Relaxed structures: MgPd7Sb2As2

Films of MgPd7Sb2As2 were cut with (001) or (100) faces. Each has the bulk's composition, and bare surfaces. Indices refer to the conventional cell of the ordered crystal (C2/m). On the tetragonal axes of the simpler crystal in which Mg and Pd aren't told apart, (001) is of the type {001} and (100) is of the type {112}. The in-plane lattice was held at the bulk's, and all atoms relaxed.

The (001) surface of MgPd7Sb2As2 (C2/m), 15.0 Å film, relaxed in r2SCAN:
12
Lattice="3.8961 0 0 0 3.8961 0 0 0 25.7557" pbc="T T F"
Sb 1.934 1.934 6.397
Pd 3.882 3.882 6.952
As 3.882 3.882 9.365
Pd 3.882 1.934 10.839
Pd 1.934 3.882 10.839
Mg 1.934 1.934 12.878
Pd 3.882 3.882 12.878
Pd 3.882 1.934 14.916
Pd 1.934 3.882 14.916
As 3.882 3.882 16.39
Pd 3.882 3.882 18.804
Sb 1.934 1.934 19.359

The (001) surface of MgPd7Sb2As2 (C2/m), 15.0 Å film, relaxed in PBEsol:
12
Lattice="3.8625 0 0 0 3.8625 0 0 0 25.7557" pbc="T T F"
Sb 1.917 1.917 6.448
Pd 3.849 3.848 6.963
As 3.849 3.848 9.367
Pd 3.849 1.917 10.847
Pd 1.917 3.848 10.847
Mg 1.917 1.917 12.878
Pd 3.849 3.848 12.878
Pd 3.849 1.917 14.909
Pd 1.917 3.848 14.909
As 3.849 3.848 16.389
Pd 3.849 3.848 18.792
Sb 1.918 1.917 19.308

The (100) surface of MgPd7Sb2As2 (C2/m), 8.1 Å film, relaxed in r2SCAN:
36
Lattice="15.3014 0.0002 0 -0.0001 5.5103 0 0 0 20.6638" pbc="T T F"
Pd 13.755 1.408 6.513
Pd 13.755 4.102 6.513
As 2.878 0 6.6
Sb 4.803 2.755 7.091
Pd 0.624 0 7.489
Mg 0.648 2.755 7.598
Pd 5.198 0 7.828
As 12.453 0 8.004
Pd 2.834 1.385 8.621
Pd 2.834 4.125 8.621
Pd 10.069 0 8.853
Sb 9.516 2.755 9.041
Pd 6.758 2.755 9.055
Sb 7.411 0 9.165
Pd 14.11 1.373 9.193
Pd 14.11 4.137 9.193
As 4.405 2.755 9.984
Mg 0.977 0 10.332
Pd 0.977 2.755 10.332
As 12.85 2.755 10.679
Sb 9.844 0 11.499
Pd 3.145 1.373 11.47
Pd 3.145 4.137 11.47
Sb 7.739 2.755 11.623
Pd 10.497 2.755 11.609
Pd 7.186 0 11.81
Pd 14.421 1.386 12.043
Pd 14.421 4.125 12.043
As 4.802 0 12.66
Pd 12.057 0 12.836
Mg 1.305 2.755 13.065
Pd 1.33 0 13.175
Sb 12.452 2.755 13.573
As 14.377 0 14.064
Pd 3.5 1.408 14.151
Pd 3.5 4.102 14.151

The (100) surface of MgPd7Sb2As2 (C2/m), 8.1 Å film, relaxed in PBEsol:
36
Lattice="15.2321 0.0002 0 -0.0001 5.4625 0 0 0 20.6638" pbc="T T F"
Pd 13.708 1.394 6.534
Pd 13.708 4.069 6.534
As 2.899 0 6.64
Sb 4.747 2.731 7.103
Pd 0.638 0 7.499
Mg 0.682 2.731 7.589
Pd 5.178 0 7.887
As 12.39 0 8.016
Pd 2.839 1.369 8.672
Pd 2.839 4.094 8.672
Pd 10.043 0 8.851
Pd 6.717 2.731 9.039
Sb 9.492 2.731 9.062
Sb 7.397 0 9.173
Pd 14.063 1.362 9.183
Pd 14.063 4.101 9.183
As 4.413 2.731 10.028
Mg 0.972 0 10.332
Pd 0.972 2.731 10.332
As 12.763 2.731 10.636
Sb 9.78 0 11.491
Pd 3.113 1.362 11.481
Pd 3.113 4.101 11.481
Sb 7.684 2.731 11.602
Pd 10.459 2.731 11.625
Pd 7.133 0 11.813
Pd 14.338 1.369 11.992
Pd 14.338 4.094 11.992
As 4.786 0 12.648
Pd 11.998 0 12.777
Mg 1.262 2.731 13.075
Pd 1.307 0 13.164
Sb 12.43 2.731 13.561
As 14.278 0 14.024
Pd 3.469 1.394 14.13
Pd 3.469 4.068 14.13
